Relaxed structures: SiC

In SiC, one C atom in 24 (site 2 of 3) was replaced by B or N. All runs used one cell of 48 atoms, in which the atoms and the lattice relaxed.

B substituting for C (site 2 of 3) in SiC (P63mc), 1 in 24, relaxed in PBEsol (VASP):
{"group": "P3m1", "cell": {"a": 6.171, "c": 15.203}, "sites": [["B", "1a", 0, 0, 0.7103], ["C", "1a", 0, 0, 0.0421], ["C", "1b", "1/3", "2/3", 0.3723], ["C", "1b", "1/3", "2/3", 0.8749], ["C", "1c", "2/3", "1/3", 0.2082], ["C", "1c", "2/3", "1/3", 0.5413], ["C", "3d", 0.0007, 0.5004, 0.0429], ["C", "3d", 0.1664, 0.3328, 0.2081], ["C", "3d", 0.1682, 0.3364, 0.5392], ["C", "3d", 0.3335, 0.1668, 0.3739], ["C", "3d", 0.3363, 0.1682, 0.8769], ["C", "3d", 0.5004, 0.0008, 0.7083], ["Si", "1a", 0, 0, 0.1664], ["Si", "1a", 0, 0, 0.8373], ["Si", "1b", "1/3", "2/3", 0.0005], ["Si", "1b", "1/3", "2/3", 0.4962], ["Si", "1c", "2/3", "1/3", 0.3325], ["Si", "1c", "2/3", "1/3", 0.6659], ["Si", "3d", 0.0004, 0.5002, 0.1669], ["Si", "3d", 0.1664, 0.3328, 0.3322], ["Si", "3d", 0.1699, 0.3398, 0.6634], ["Si", "3d", 0.3336, 0.1668, 0.4987], ["Si", "3d", 0.3348, 0.1674, 0.0012], ["Si", "3d", 0.5002, 0.0004, 0.8338]]}

N substituting for C (site 2 of 3) in SiC (P63mc), 1 in 24, spin-polarized, relaxed in PBEsol (VASP):
{"group": "P3m1", "cell": {"a": 6.153, "c": 15.083}, "sites": [["C", "1a", 0, 0, 0.0416], ["C", "1b", "1/3", "2/3", 0.3757], ["C", "1b", "1/3", "2/3", 0.8741], ["C", "1c", "2/3", "1/3", 0.2078], ["C", "1c", "2/3", "1/3", 0.5418], ["C", "3d", 0.1654, 0.3309, 0.5423], ["C", "3d", 0.1669, 0.3337, 0.2081], ["C", "3d", 0.3319, 0.1659, 0.8731], ["C", "3d", 0.3334, 0.1667, 0.3746], ["C", "3d", 0.5001, 0.0002, 0.0409], ["C", "3d", 0.5006, 0.0013, 0.7084], ["N", "1a", 0, 0, 0.7079], ["Si", "1a", 0, 0, 0.167], ["Si", "1a", 0, 0, 0.8333], ["Si", "1b", "1/3", "2/3", 0.5017], ["Si", "1b", "1/3", "2/3", 0.9996], ["Si", "1c", "2/3", "1/3", 0.3329], ["Si", "1c", "2/3", "1/3", 0.6665], ["Si", "3d", 0.0002, 0.5001, 0.1664], ["Si", "3d", 0.1668, 0.3336, 0.3333], ["Si", "3d", 0.1704, 0.3407, 0.6657], ["Si", "3d", 0.3328, 0.1664, 0.9995], ["Si", "3d", 0.3336, 0.1668, 0.4998], ["Si", "3d", 0.5, 0, 0.8329]]}
